Crystal record: WHfSTe3 (P3m1)

This crystal was modelled from WMoSTe3 (P3m1; itself made from MoTe2 by substitution) by replacing Mo by Hf.

We optimised the atoms and lattice with plane-wave rev-vdW-DF2 in VASP, keeping the symmetry. We then ran r2SCAN+rVV10 (VASP) on the result.

Computing times, on virtual CPUs of a shared server
Method | k-points | One run
rev-vdW-DF2 (VASP) | 12×12×3 | 3.2 min on 1 CPU
r2SCAN+rVV10 (VASP) | 12×12×3 | 13 min on 1 CPU
One run is the wall time to compute the 6-atom cell from scratch, at fixed geometry with those k-points, plus any analysis of its bands, orbitals and charges, which differs between methods.

The density of states is a broadened average over interpolated bands, and can be 20% or more from the value at the Fermi level itself. The formation energy's elemental references include the S8 molecule.

data_WHfSTe3
_symmetry_space_group_name_H-M 'P3m1'
_symmetry_Int_Tables_number 156
_cell_length_a 3.605
_cell_length_b 3.605
_cell_length_c 13.641
_cell_angle_alpha 90
_cell_angle_beta 90
_cell_angle_gamma 120
loop_
_atom_site_label
_atom_site_fract_x
_atom_site_fract_y
_atom_site_fract_z
S1 0.6667 0.3333 0.6225
Hf1 0.3333 0.6667 0.7276
Te1 0.3333 0.6667 0.3897
Te2 0.6667 0.3333 0.8759
Te3 0.3333 0.6667 0.1262
W1 0.6667 0.3333 0.2581

Property | Method and value
Formation energy (eV/atom) | rev-vdW-DF2 gives −0.570
Volume per atom (Å³) | rev-vdW-DF2 gives 25.58
Density of states at E_F (states/eV per atom) | rev-vdW-DF2 gives 0.35, r2SCAN+rVV10 gives 0.26

It has no band gap in rev-vdW-DF2, and the states at the Fermi level are mainly Hf d, W d and Te p.